Orthorhombic HoFeTl from first principles

The starting structure is that of GdNiPb (Pnma), with Gd replaced by Ho, Ni replaced by Fe, and Pb replaced by Tl.

Method
VASP relaxed the atoms and the lattice in PBE, with PBE PAW potentials (Fe_pv, Ho_3, Tl_d), a 520 eV cutoff, Gaussian smearing of 0.1 eV and 4×6×3 k-points along the computed cell's own vectors. The spins are collinear and spin–orbit coupling is left out, so no moment has an orbital part. An atom's moment is the part within a sphere round it, so the atoms' moments needn't add up to the cell's. In a test, such moments on V to Ni lay typically 0.2 to 0.4 μB from measured ordered moments. In a test, a search of spin orders like the one below ended with antiparallel spins for three in four known antiferromagnets, and with parallel ones for seven in eight ferromagnets.

Computing times, on virtual CPUs of a shared Intel Xeon server
Method | k-points | Work | Runs | Total CPU time
PBE (VASP) | 4×6×3 | 1 cell of 12 atoms, relaxed | 16 | 16 h
A total includes any relaxation, mostly from another method's geometry, and further runs for band edges, spin states, other properties or references, whose cells and meshes can differ.

The 4f electrons of Ho are frozen in the core, as in Ho³⁺, so no computed moment includes theirs. By Hund's rules the free ion has 10 μB, from spin and orbit together, and a crystal's field can lower that. The PBE formation energy is against the pure elements, each relaxed by the same method, and has no fitted corrections. In a test on known compounds, such values lay typically 0.05 eV per atom from measured enthalpies, and over 0.18 in one case of ten.

Results
Property | Method and value
Net spin moment of the 12-atom cell, without the 4f electrons of Ho | PBE gives 7.22 μB
Formation energy | PBE gives 0.075 eV/atom
Volume | PBE gives 21.56 Å³ per atom

In PBE the state given has antiparallel spins that don't cancel, and no gap or one of under 0.1 eV. Its spins started with sizes of 3 μB on Fe. The crystal was first relaxed from a start with parallel spins, and two other patterns of signs were then tried at that geometry. The first state is the one given. The nearest other had antiparallel spins that cancel, and lay 2 meV per atom of Fe above it. So small a difference leaves the true order open. The relaxation kept the symmetry of the atoms and their starting spins. Any distortions of under 0.02 Å were then averaged out.

As the formation energy is positive, the crystal is unstable against its elements in this method.

Structure
The crystal is orthorhombic (Pnma). Its 12-atom cell in POSCAR format:
HoFeTl
1.0
7.1941 0 0
0 4.2573 0
0 0 8.4488
Fe Ho Tl
4 4 4
Direct
0.2614 0.75 0.1278
0.7386 0.25 0.8722
0.2386 0.25 0.6278
0.7614 0.75 0.3722
0.0215 0.75 0.8141
0.9785 0.25 0.1859
0.4785 0.25 0.3141
0.5215 0.75 0.6859
0.1678 0.75 0.4381
0.8322 0.25 0.5619
0.3322 0.25 0.9381
0.6678 0.75 0.0619

Spin moments in μB, without the 4f electrons of Ho, in the same order of atoms:
PBE: 2.25 2.25 2.25 2.25 −0.35 −0.35 −0.35 −0.35 −0.03 −0.03 −0.03 −0.03